Relaxed structures: RhAu8

In RhAu8, a fraction x of the Au atoms was replaced by Ag. Every composition used one cell of 9 atoms with 8 of these sites, and the atoms and the lattice relaxed.

RhAu8 (I4/mmm), relaxed in PBEsol (GPAW):
{"group": "I4/mmm", "cell": {"a": 8.619, "c": 4.087}, "sites": [["Au", "8h", 0.1641, 0.1641, 0.5], ["Au", "8i", 0, 0.3307, 0], ["Rh", "2a", 0, 0, 0]]}

RhAg2Au6 (Immm), relaxed in PBEsol (GPAW):
{"group": "Immm", "cell": {"a": 4.056, "b": 8.586, "c": 8.625}, "sites": [["Ag", "4i", 0, 0, 0.3321], ["Au", "4g", 0, 0.3318, 0], ["Au", "8l", 0, 0.3359, 0.335], ["Rh", "2a", 0, 0, 0]]}

RhAg5Au3 (Imm2), relaxed in PBEsol (GPAW):
{"group": "Imm2", "cell": {"a": 4.077, "b": 8.525, "c": 8.526}, "sites": [["Ag", "2a", 0, 0, 0.3327], ["Ag", "4d", 0, 0.3317, 0.9993], ["Ag", "4d", 0, 0.3347, 0.3347], ["Au", "2a", 0, 0, 0.6706], ["Au", "4d", 0, 0.3354, 0.6637], ["Rh", "2a", 0, 0, 0.0013]]}

RhAg6Au2 (Immm), relaxed in PBEsol (GPAW):
{"group": "Immm", "cell": {"a": 4.095, "b": 8.466, "c": 8.523}, "sites": [["Ag", "4i", 0, 0, 0.331], ["Ag", "8l", 0, 0.3358, 0.3353], ["Au", "4g", 0, 0.3296, 0], ["Rh", "2a", 0, 0, 0]]}

RhAg8 (I4/mmm), relaxed in PBEsol (GPAW):
{"group": "I4/mmm", "cell": {"a": 8.504, "c": 4.05}, "sites": [["Ag", "8h", 0.1647, 0.1647, 0.5], ["Ag", "8i", 0, 0.331, 0], ["Rh", "2a", 0, 0, 0]]}
